Relaxed structures: LaGaO3

Biaxial strain was applied to LaGaO3 in the (001) plane. Positive strain is tensile. The atoms and the rest of the lattice relaxed, so that the only stress is the imposed one.

LaGaO3 (Pnma), -1.5% biaxial strain in the (001) plane, relaxed in r2SCAN:
{"group": "Pnma", "cell": {"a": 5.419, "b": 7.666, "c": 5.586}, "sites": [["Ga", "4a", 0, 0, 0], ["La", "4c", 0.009, 0.75, 0.4965], ["O", "4c", 0.0041, 0.25, 0.0723], ["O", "8d", 0.2384, 0.0382, 0.7386]]}

LaGaO3 (Pnma), -1.5% biaxial strain in the (001) plane, relaxed in PBEsol:
{"group": "Pnma", "cell": {"a": 5.414, "b": 7.65, "c": 5.569}, "sites": [["Ga", "4a", 0, 0, 0], ["La", "4c", 0.0175, 0.75, 0.4954], ["O", "4c", 0.0081, 0.25, 0.0761], ["O", "8d", 0.2297, 0.0405, 0.7303]]}

LaGaO3 (Pnma), -0.75% biaxial strain in the (001) plane, relaxed in r2SCAN:
{"group": "Pnma", "cell": {"a": 5.46, "b": 7.724, "c": 5.555}, "sites": [["Ga", "4a", 0, 0, 0], ["La", "4c", 0.0152, 0.75, 0.4957], ["O", "4c", 0.0067, 0.25, 0.0707], ["O", "8d", 0.2312, 0.0376, 0.7316]]}

LaGaO3 (Pnma), -0.75% biaxial strain in the (001) plane, relaxed in PBEsol:
{"group": "Pnma", "cell": {"a": 5.455, "b": 7.709, "c": 5.535}, "sites": [["Ga", "4a", 0, 0, 0], ["La", "4c", 0.023, 0.75, 0.4944], ["O", "4c", 0.0102, 0.25, 0.0746], ["O", "8d", 0.2245, 0.04, 0.7251]]}

LaGaO3 (Pnma), +0.75% biaxial strain in the (001) plane, relaxed in r2SCAN:
{"group": "Pnma", "cell": {"a": 5.542, "b": 7.841, "c": 5.49}, "sites": [["Ga", "4a", 0, 0, 0], ["La", "4c", 0.025, 0.75, 0.4935], ["O", "4c", 0.0102, 0.25, 0.0682], ["O", "8d", 0.2221, 0.0368, 0.7229]]}

LaGaO3 (Pnma), +0.75% biaxial strain in the (001) plane, relaxed in PBEsol:
{"group": "Pnma", "cell": {"a": 5.538, "b": 7.825, "c": 5.465}, "sites": [["Ga", "4a", 0, 0, 0], ["La", "4c", 0.0324, 0.75, 0.4919], ["O", "4c", 0.0132, 0.25, 0.0723], ["O", "8d", 0.2168, 0.0394, 0.7177]]}

LaGaO3 (Pnma), +1.5% biaxial strain in the (001) plane, relaxed in r2SCAN:
{"group": "Pnma", "cell": {"a": 5.584, "b": 7.899, "c": 5.457}, "sites": [["Ga", "4a", 0, 0, 0], ["La", "4c", 0.0298, 0.75, 0.4921], ["O", "4c", 0.0116, 0.25, 0.0673], ["O", "8d", 0.2184, 0.0367, 0.7195]]}

LaGaO3 (Pnma), +1.5% biaxial strain in the (001) plane, relaxed in PBEsol:
{"group": "Pnma", "cell": {"a": 5.579, "b": 7.883, "c": 5.43}, "sites": [["Ga", "4a", 0, 0, 0], ["La", "4c", 0.0367, 0.75, 0.4904], ["O", "4c", 0.0142, 0.25, 0.0715], ["O", "8d", 0.2139, 0.0395, 0.715]]}

LaGaO3 (Pnma), +1.5% biaxial strain in the (001) plane, relaxed in r2SCAN+D4:
{"group": "Pnma", "cell": {"a": 5.569, "b": 7.876, "c": 5.445}, "sites": [["Ga", "4a", 0, 0, 0], ["La", "4c", 0.0291, 0.75, 0.4923], ["O", "4c", 0.0113, 0.25, 0.067], ["O", "8d", 0.2189, 0.0366, 0.7198]]}

LaGaO3 (Pnma), +1.5% biaxial strain in the (001) plane, other dimensions held, relaxed in r2SCAN:
{"group": "Pnma", "cell": {"a": 5.584, "b": 7.899, "c": 5.522}, "sites": [["Ga", "4a", 0, 0, 0], ["La", "4c", 0.028, 0.75, 0.4928], ["O", "4c", 0.0121, 0.25, 0.0698], ["O", "8d", 0.2201, 0.0378, 0.7212]]}

LaGaO3 (Pnma), +1.5% biaxial strain in the (001) plane, other dimensions held, relaxed in PBEsol:
{"group": "Pnma", "cell": {"a": 5.579, "b": 7.883, "c": 5.5}, "sites": [["Ga", "4a", 0, 0, 0], ["La", "4c", 0.0352, 0.75, 0.4911], ["O", "4c", 0.0152, 0.25, 0.0743], ["O", "8d", 0.2154, 0.0406, 0.7166]]}
